Relaxed structures: Mg6ZnO7

Biaxial strain was applied to Mg6ZnO7 in the (0001) plane. Positive strain is tensile. Indices refer to the conventional cell of the ordered crystal (R-3m). On the cubic axes of the simpler crystal in which Mg and Zn aren't told apart, (0001) is of the type {111}. The atoms and the rest of the lattice relaxed, so that the only stress is the imposed one.

Mg6ZnO7 (R-3m), -1.2% biaxial strain in the (0001) plane, relaxed in PBE (VASP):
{"group": "R-3m", "cell": {"a": 2.977, "c": 51.875}, "sites": [["Mg", "6c", 0, 0, 0.0711], ["Mg", "6c", 0, 0, 0.2148], ["Mg", "6c", 0, 0, 0.357], ["O", "3a", 0, 0, 0], ["O", "6c", 0, 0, 0.1417], ["O", "6c", 0, 0, 0.2859], ["O", "6c", 0, 0, 0.4281], ["Zn", "3b", 0, 0, 0.5]]}

Mg6ZnO7 (R-3m), +1.2% biaxial strain in the (0001) plane, relaxed in PBE (VASP):
{"group": "R-3m", "cell": {"a": 3.05, "c": 51.379}, "sites": [["Mg", "6c", 0, 0, 0.0712], ["Mg", "6c", 0, 0, 0.2146], ["Mg", "6c", 0, 0, 0.3571], ["O", "3a", 0, 0, 0], ["O", "6c", 0, 0, 0.1419], ["O", "6c", 0, 0, 0.2859], ["O", "6c", 0, 0, 0.4283], ["Zn", "3b", 0, 0, 0.5]]}

Mg6ZnO7 (R-3m), +2.4% biaxial strain in the (0001) plane, relaxed in PBE (VASP):
{"group": "R-3m", "cell": {"a": 3.086, "c": 51.13}, "sites": [["Mg", "6c", 0, 0, 0.0713], ["Mg", "6c", 0, 0, 0.2145], ["Mg", "6c", 0, 0, 0.3571], ["O", "3a", 0, 0, 0], ["O", "6c", 0, 0, 0.142], ["O", "6c", 0, 0, 0.2858], ["O", "6c", 0, 0, 0.4284], ["Zn", "3b", 0, 0, 0.5]]}

Mg6ZnO7 (R-3m), +2.4% biaxial strain in the (0001) plane, other dimensions held, relaxed in PBE (VASP):
{"group": "R-3m", "cell": {"a": 3.086, "c": 51.628}, "sites": [["Mg", "6c", 0, 0, 0.0713], ["Mg", "6c", 0, 0, 0.2145], ["Mg", "6c", 0, 0, 0.3571], ["O", "3a", 0, 0, 0], ["O", "6c", 0, 0, 0.1419], ["O", "6c", 0, 0, 0.2858], ["O", "6c", 0, 0, 0.4283], ["Zn", "3b", 0, 0, 0.5]]}
